Tetragonal Bi2VPO8 from first principles

This crystal was built from Bi2VAsO8 (I-4; itself made from BiVO4 by substitution) by replacing As by P.

The geometry is from PBE (Quantum ESPRESSO, 45 Ry cutoff) under symmetry constraints. Values from the machine-learned potential PET-OMAD-S and PBEsol (VASP) follow a separate relaxation.

Computing times, on virtual CPUs of a shared server
Method | k-points | One run
PBE (Quantum ESPRESSO) | 5×5×5 | 1.7 min on 4 CPUs
PBEsol (VASP) | 5×5×5 | not given
PET-OMAD-S | n/a | under 1 s on 1 CPU
One run is the wall time to compute the 12-atom cell from scratch, at fixed geometry with those k-points, plus any analysis of its bands, orbitals and charges, which differs between methods.

Spin-orbit coupling is left out of the properties listed below, though the crystal holds Bi. The formation energy's elemental references include orthorhombic P. In PBE, the valence edge lies off the points of symmetry and was only roughly located, which at times puts the hole mass 10% or more off.

Tetragonal, I-4 (No. 82), with a = 5.063 Å, c = 11.832 Å
O 8g (0.239, 0.368, 0.0765), 8g (0.370, 0.224, 0.3230)
V 2b (0, 0, 1/2)
P 2d (1/2, 0, 1/4)
Bi 2a (0, 0, 0), 2c (0, 1/2, 1/4)

V has 4 O at 1.73 Å; Bi has 8 O at 2.40 to 2.60 Å; P has 4 O at 1.57 Å.

Band gap (eV): PBE gives 2.35, PBEsol gives 2.22
Formation energy (eV/atom): PBE gives −1.914, PBEsol gives −2.023
Volume per atom (Å³): PBE gives 12.63, PET-OMAD-S gives 12.16, PBEsol gives 12.14
Bulk modulus (GPa): PET-OMAD-S gives 137
Harmonic-mean electron mass (m_e): PBE gives 2.233, PBEsol gives 2.155
Harmonic-mean hole mass (m_e): PBE gives 1.11, PBEsol gives 1.05

In PBE the gap is nearly direct; the valence edge is mainly O p; the conduction edge is mainly V d.

At 0 K, PET-OMAD-S finds no imaginary vibration in a supercell of 48 atoms.